LiNi4Sb2 (R-3m)

This crystal was derived from CaNi4Sb2 (R-3m) by replacing Ca by Li.

How was it computed?
Our DFT code relaxed the cell in PBEsol, with our DFT code's soft PAW datasets, plane waves to 420 eV, Gaussian smearing of 0.1 eV. That geometry also served for MS1 (VASP). A copy was also relaxed with the hybrid HSE06 (our DFT code) and the machine-learned potential MACE-MPA-0.

Computing times, on virtual CPUs of a shared AMD EPYC server
Method | k-points | One run
PBEsol (our DFT code) | 10×10×10 | 63 s on 1 CPU
MS1 (VASP) | 10×10×10 | not given
r2SCAN (VASP) | 10×10×10 | not given
HISS (our DFT code) | 8×8×8 | 43 s on 8 CPUs
HSE06 (our DFT code) | 8×8×8 | 45 s on 8 CPUs
MACE-MPA-0 | n/a | under 1 s on 1 CPU
PBEsol+DMFT (w2dynamics) | 10×10×10 | not given
One run is the wall time to compute the 7-atom cell from scratch, at fixed geometry with those k-points, plus any analysis of its bands, orbitals and charges, which differs between methods. DMFT's k-points and times are for primitive cells, which can have fewer atoms, and one run covers its bands and all the iterations of its loop.

A machine-learned potential finds that this structure, once disturbed, distorts and gains at least 62 meV per atom. The properties listed below are for a state with no moment on Ni. HSE06 tends to make a metal's bands too wide and its moments too large, so a GGA is often nearer to measurement. MS1 is a meta-GGA “made simple”, with one fitted parameter. The density of states is a broadened average over interpolated bands, and can be 20% or more from the value at the Fermi level itself.

Where are the atoms?
Trigonal, R-3m (No. 166, hexagonal axes), with a = 4.058 Å, c = 22.595 Å
Li 3a (0, 0, 0)
Ni 6c (0, 0, 0.1445), 6c (0, 0, 0.4479)
Sb 6c (0, 0, 0.2560)

What does the calculation predict?
Method | Formation energy (eV/atom) | Volume per atom (Å³) | Density of states at E_F (states/eV per atom)
PBEsol | −0.210 | 15.35 | 0.78
HSE06 | −0.213 | 15.18 | 0.44
MACE-MPA-0 | −0.199 | 15.66 | n/a
MS1 | n/a | n/a | 0.70

It has no band gap in PBEsol, and the states at the Fermi level are mainly Ni d. It has none in HISS or HSE06 either. Dynamical mean-field theory (PBEsol+DMFT in w2dynamics; U = 8.5 eV and J = 0.93 eV on Ni d; a static U of 2 eV on Sb p) describes the paramagnet at 600 K. Such results depend on U and J, and some true Mott insulators stay metals. The paramagnet is a Fermi liquid. It has a mass enhancement of 1.5 and no large unscreened d moment.

What is known of its stability?
At 0 K, MACE-MPA-0 finds almost no stiffness against one strain.